Relaxed structures: LaIrGe3

Films of LaIrGe3 with (100) faces were cut to different thicknesses. Each has the bulk's composition, and bare surfaces. Indices refer to the conventional cell of the ordered crystal (I4mm). The in-plane lattice was held at the bulk's, and all atoms relaxed.

The (100) surface of LaIrGe3 (I4mm), 4.5 Å film, relaxed in PBE (GPAW):
10
Lattice="10.1737 0 0 0 4.4719 0 0 0 15.2359" pbc="T T F"
Ge 3.476 0 6.106
Ge 8.574 0 6.417
Ge 5.025 2.236 6.508
La 0.873 2.236 6.71
Ir 7.518 2.236 6.883
Ir 2.431 0 8.353
La 5.96 0 8.526
Ge 10.112 0 8.728
Ge 3.487 2.236 8.819
Ge 8.562 2.236 9.129
